Relaxed structures: Zr2TiSiO8

Biaxial strain was applied to Zr2TiSiO8 in the (001) plane. Positive strain is tensile. Indices refer to the conventional cell of the ordered crystal (I-4m2). The atoms and the rest of the lattice relaxed, so that the only stress is the imposed one.

Zr2TiSiO8 (I-4m2), -2% biaxial strain in the (001) plane, relaxed in PBE (VASP):
{"group": "I-4m2", "cell": {"a": 6.634, "c": 6.318}, "sites": [["O", "8i", 0, 0.1847, 0.3262], ["O", "8i", 0, 0.307, 0.9491], ["Si", "2b", 0, 0, 0.5], ["Ti", "2d", 0, 0.5, 0.75], ["Zr", "2a", 0, 0, 0], ["Zr", "2c", 0, 0.5, 0.25]]}

Zr2TiSiO8 (I-4m2), -1% biaxial strain in the (001) plane, relaxed in PBE (VASP):
{"group": "I-4m2", "cell": {"a": 6.702, "c": 6.269}, "sites": [["O", "8i", 0, 0.1839, 0.3255], ["O", "8i", 0, 0.3072, 0.9495], ["Si", "2b", 0, 0, 0.5], ["Ti", "2d", 0, 0.5, 0.75], ["Zr", "2a", 0, 0, 0], ["Zr", "2c", 0, 0.5, 0.25]]}

Zr2TiSiO8 (I-4m2), +1% biaxial strain in the (001) plane, relaxed in PBE (VASP):
{"group": "I-4m2", "cell": {"a": 6.837, "c": 6.185}, "sites": [["O", "8i", 0, 0.1818, 0.3239], ["O", "8i", 0, 0.308, 0.9503], ["Si", "2b", 0, 0, 0.5], ["Ti", "2d", 0, 0.5, 0.75], ["Zr", "2a", 0, 0, 0], ["Zr", "2c", 0, 0.5, 0.25]]}

Zr2TiSiO8 (I-4m2), +2% biaxial strain in the (001) plane, relaxed in PBE (VASP):
{"group": "I-4m2", "cell": {"a": 6.905, "c": 6.148}, "sites": [["O", "8i", 0, 0.1806, 0.3231], ["O", "8i", 0, 0.3086, 0.9507], ["Si", "2b", 0, 0, 0.5], ["Ti", "2d", 0, 0.5, 0.75], ["Zr", "2a", 0, 0, 0], ["Zr", "2c", 0, 0.5, 0.25]]}

Zr2TiSiO8 (I-4m2), +2% biaxial strain in the (001) plane, other dimensions held, relaxed in PBE (VASP):
{"group": "I-4m2", "cell": {"a": 6.905, "c": 6.225}, "sites": [["O", "8i", 0, 0.1805, 0.3235], ["O", "8i", 0, 0.3089, 0.9505], ["Si", "2b", 0, 0, 0.5], ["Ti", "2d", 0, 0.5, 0.75], ["Zr", "2a", 0, 0, 0], ["Zr", "2c", 0, 0.5, 0.25]]}
